Relaxed structures: Y5PtSe4

Films of Y5PtSe4 with (100) faces were cut to different thicknesses. Each has the bulk's composition, and bare surfaces. Indices refer to the conventional cell of the ordered crystal (I4/mmm). The in-plane lattice was held at the bulk's, and all atoms relaxed.

Y5PtSe4 (I4/mmm), relaxed in PBEsol:
{"group": "I4/mmm", "cell": {"a": 4.02, "c": 28.801}, "sites": [["Pt", "2b", 0, 0, 0.5], ["Se", "4e", 0, 0, 0.104], ["Se", "4e", 0, 0, 0.3033], ["Y", "2a", 0, 0, 0], ["Y", "4e", 0, 0, 0.2039], ["Y", "4e", 0, 0, 0.4032]]}

The (100) surface of Y5PtSe4 (I4/mmm), 4.0 Å film, relaxed in r2SCAN:
20
Lattice="29.412 0 0 0 4.0587 0 0 0 15.0104" pbc="T T F"
Se 11.515 2.029 6.236
Se 17.897 2.029 6.236
Se 5.803 2.029 6.289
Se 23.609 2.029 6.289
Pt 0 2.029 6.574
Y 14.706 2.029 6.74
Y 2.838 2.029 6.846
Y 26.574 2.029 6.846
Y 8.724 2.029 6.904
Y 20.688 2.029 6.904
Y 5.982 0 8.106
Y 23.43 0 8.106
Y 11.868 0 8.164
Y 17.544 0 8.164
Y 0 0 8.27
Pt 14.706 0 8.436
Se 8.903 0 8.721
Se 20.509 0 8.721
Se 3.191 0 8.775
Se 26.221 0 8.775

The (100) surface of Y5PtSe4 (I4/mmm), 4.0 Å film, relaxed in PBEsol:
20
Lattice="28.7999 0 0 0 4.0204 0 0 0 15.0104" pbc="T T F"
Se 11.351 2.01 6.216
Se 17.449 2.01 6.216
Se 5.707 2.01 6.296
Se 23.093 2.01 6.296
Pt 0 2.01 6.517
Y 14.4 2.01 6.756
Y 2.805 2.01 6.891
Y 8.571 2.01 6.889
Y 20.229 2.01 6.889
Y 25.995 2.01 6.891
Y 5.829 0 8.122
Y 11.595 0 8.12
Y 17.204 0 8.12
Y 22.971 0 8.122
Y 0 0 8.254
Pt 14.4 0 8.493
Se 8.693 0 8.715
Se 20.107 0 8.715
Se 3.049 0 8.794
Se 25.751 0 8.794

The (100) surface of Y5PtSe4 (I4/mmm), 6.0 Å film, relaxed in r2SCAN:
30
Lattice="29.412 0 0 0 4.0587 0 0 0 17.0207" pbc="T T F"
Se 5.761 2.029 6.417
Se 11.483 2.029 6.416
Se 17.929 2.029 6.416
Se 23.651 2.029 6.417
Pt 0 2.029 6.501
Y 2.822 2.029 6.603
Y 26.59 2.029 6.603
Y 8.66 2.029 6.673
Y 20.752 2.029 6.673
Y 14.706 2.029 6.753
Y 0 0 8.51
Se 2.976 0 8.51
Y 5.839 0 8.51
Se 8.754 0 8.51
Y 11.793 0 8.51
Pt 14.706 0 8.51
Y 17.619 0 8.51
Se 20.658 0 8.51
Y 23.573 0 8.51
Se 26.436 0 8.51
Y 8.66 2.029 10.348
Y 14.706 2.029 10.268
Y 20.752 2.029 10.348
Y 2.822 2.029 10.417
Y 26.59 2.029 10.417
Pt 0 2.029 10.52
Se 5.761 2.029 10.604
Se 11.483 2.029 10.605
Se 17.929 2.029 10.605
Se 23.651 2.029 10.604

The (100) surface of Y5PtSe4 (I4/mmm), 6.0 Å film, relaxed in PBEsol:
30
Lattice="28.7999 0 0 0 4.0204 0 0 0 17.0207" pbc="T T F"
Se 5.676 2.01 6.424
Se 11.344 2.01 6.414
Se 17.455 2.01 6.414
Se 23.124 2.01 6.424
Pt 0 2.01 6.517
Y 2.798 2.01 6.634
Y 26.002 2.01 6.634
Y 8.533 2.01 6.694
Y 14.4 2.01 6.738
Y 20.267 2.01 6.694
Y 0 0 8.51
Se 2.929 0 8.51
Y 5.761 0 8.51
Se 8.625 0 8.51
Y 11.535 0 8.51
Pt 14.4 0 8.51
Y 17.265 0 8.51
Se 20.175 0 8.51
Y 23.039 0 8.51
Se 25.871 0 8.51
Y 8.533 2.01 10.327
Y 14.4 2.01 10.282
Y 20.267 2.01 10.327
Y 2.798 2.01 10.387
Y 26.002 2.01 10.387
Pt 0 2.01 10.504
Se 5.676 2.01 10.597
Se 11.344 2.01 10.606
Se 17.455 2.01 10.606
Se 23.124 2.01 10.597

The (100) surface of Y5PtSe4 (I4/mmm), 8.0 Å film, relaxed in r2SCAN:
40
Lattice="29.412 0 0 0 4.0587 0 0 0 19.0311" pbc="T T F"
Se 11.497 2.029 6.175
Se 17.915 2.029 6.175
Se 5.747 2.029 6.415
Se 23.665 2.029 6.415
Y 8.668 2.029 6.643
Y 14.706 2.029 6.612
Y 20.744 2.029 6.643
Pt 0 2.029 6.684
Y 2.771 2.029 6.787
Y 26.641 2.029 6.787
Y 11.791 0 8.209
Y 17.621 0 8.209
Pt 14.706 0 8.325
Y 5.934 0 8.467
Se 8.849 0 8.521
Se 20.563 0 8.521
Y 23.478 0 8.467
Y 0 0 8.667
Se 3.065 0 8.709
Se 26.347 0 8.709
Se 11.641 2.029 10.322
Se 17.772 2.029 10.322
Y 14.706 2.029 10.364
Se 5.857 2.029 10.51
Se 23.555 2.029 10.51
Y 8.772 2.029 10.564
Y 20.64 2.029 10.564
Pt 0 2.029 10.706
Y 2.915 2.029 10.822
Y 26.497 2.029 10.822
Y 11.935 0 12.244
Y 17.477 0 12.244
Pt 14.706 0 12.347
Y 0 0 12.419
Y 6.038 0 12.388
Y 23.374 0 12.388
Se 8.959 0 12.616
Se 20.453 0 12.616
Se 3.209 0 12.856
Se 26.203 0 12.856

The (100) surface of Y5PtSe4 (I4/mmm), 8.0 Å film, relaxed in PBEsol:
40
Lattice="28.7999 0 0 0 4.0204 0 0 0 19.0311" pbc="T T F"
Se 11.367 2.01 6.29
Se 17.433 2.01 6.29
Se 5.685 2.01 6.401
Se 23.114 2.01 6.401
Pt 0 2.01 6.562
Y 2.778 2.01 6.74
Y 8.551 2.01 6.724
Y 14.4 2.01 6.743
Y 20.249 2.01 6.724
Y 26.022 2.01 6.74
Y 11.522 0 8.348
Y 17.277 0 8.348
Y 0 0 8.52
Y 5.805 0 8.453
Pt 14.4 0 8.482
Y 22.994 0 8.453
Se 2.97 0 8.627
Se 8.668 0 8.566
Se 20.132 0 8.566
Se 25.83 0 8.627
Se 11.43 2.01 10.404
Se 17.37 2.01 10.404
Pt 0 2.01 10.549
Se 5.732 2.01 10.465
Y 14.4 2.01 10.511
Se 23.068 2.01 10.465
Y 8.594 2.01 10.578
Y 20.205 2.01 10.578
Y 2.878 2.01 10.684
Y 25.922 2.01 10.684
Y 0 0 12.288
Y 5.849 0 12.307
Y 11.622 0 12.291
Y 17.178 0 12.291
Y 22.951 0 12.307
Pt 14.4 0 12.469
Se 8.715 0 12.63
Se 20.085 0 12.63
Se 3.033 0 12.741
Se 25.767 0 12.741
